Relaxed structures from a DFT study of interstitial Pt in SnO (P4/nmm)

They can include metastable forms and reference structures, such as a clean host or a free molecule. Learned potentials proposed many of the starting structures, and made any amorphous part.

A periodic cell (O24PtSn24, charge +1, net moment 1 μB), relaxed in DD-RSH-CAM:
49
Lattice="7.5891 -3.7946 4.7668 3.7946 7.5891 -4.7668 -3.7946 7.5891 4.7668" pbc="T T T"
Sn 2.858 2.93 -1.342
Sn 2.896 6.651 -1.09
Sn 2.902 10.409 -1.081
Sn 6.604 6.642 -0.747
O 0.917 2.864 -0.236
O 4.762 2.864 -0.171
O 8.535 2.856 -0.004
O 2.858 4.698 -0.045
O 0.961 6.614 -0.019
O 2.866 8.523 0.035
O 0.975 10.439 0.004
O 6.652 4.738 0.098
O 4.711 6.599 0.21
O 8.537 6.634 0.168
O 4.712 10.459 0.205
O 6.631 8.524 0.511
Sn 0.951 0.973 0.731
Sn 4.761 0.958 0.778
Sn 0.974 4.686 1.058
Sn 0.965 8.524 1.117
Sn 0.967 12.395 1.062
Sn 4.668 4.62 1.172
Sn 8.594 4.69 1.192
Sn 4.646 8.53 1.337
Pt 2.832 0.939 2.377
Sn -0.926 6.572 3.447
Sn 6.506 -0.875 3.586
Sn 2.9 6.567 3.574
Sn 6.579 10.402 3.567
Sn 2.892 10.508 3.576
Sn 6.605 2.829 3.685
Sn 6.674 6.617 3.658
Sn 2.825 2.828 4.022
O -0.927 8.551 4.276
O 0.961 6.635 4.604
O -2.857 6.653 4.561
O 6.621 -2.844 4.688
O -0.934 4.781 4.716
O 2.854 8.541 4.65
O 6.634 8.549 4.729
O 6.613 0.937 4.778
O 2.852 4.743 4.845
O 6.651 4.739 4.793
O 4.748 6.629 4.757
O 4.747 2.85 4.944
Sn 4.736 8.54 5.849
Sn 4.783 4.799 5.949
Sn 0.87 4.861 5.927
Sn 4.835 0.935 6.073

A periodic cell (O24PtSn24), relaxed in DD-RSH-CAM:
49
Lattice="7.5891 -3.7946 4.7668 3.7946 7.5891 -4.7668 -3.7946 7.5891 4.7668" pbc="T T T"
Sn 2.854 2.971 -1.399
Sn 2.903 6.656 -1.072
Sn 2.928 10.393 -1.077
Sn 6.605 6.688 -0.708
O 0.924 2.883 -0.279
O 4.758 2.9 -0.224
O 8.529 2.871 -0.018
O 2.852 4.712 -0.046
O 0.953 6.616 -0.007
O 0.973 10.441 -0.006
O 6.653 4.755 0.112
O 2.853 8.517 0.052
O 8.564 6.62 0.211
O 4.706 10.444 0.249
O 4.696 6.596 0.251
O 6.622 8.506 0.632
Sn 1.028 0.97 0.684
Sn 4.701 0.974 0.73
Sn 0.983 12.417 1.036
Sn 0.982 4.663 1.06
Sn 0.958 8.528 1.115
Sn 4.66 4.61 1.171
Sn 8.612 4.687 1.195
Sn 4.624 8.524 1.384
Pt 2.848 0.932 2.388
Sn -0.896 6.553 3.383
Sn 6.497 -0.87 3.586
Sn 2.896 6.553 3.57
Sn 6.581 10.413 3.557
Sn 2.887 10.539 3.568
Sn 6.584 2.816 3.715
Sn 6.662 6.617 3.675
Sn 2.83 2.76 4.058
O -0.922 8.567 4.135
O -2.837 6.633 4.495
O 0.973 6.62 4.568
O 2.827 8.558 4.631
O 6.652 -2.856 4.688
O -0.922 4.767 4.695
O 6.623 8.559 4.725
O 6.617 0.926 4.8
O 2.853 4.719 4.844
O 6.637 4.75 4.813
O 4.727 6.637 4.769
O 4.762 2.837 5.007
Sn 4.706 8.557 5.831
Sn 0.862 4.867 5.926
Sn 4.76 4.797 5.963
Sn 4.852 0.907 6.138
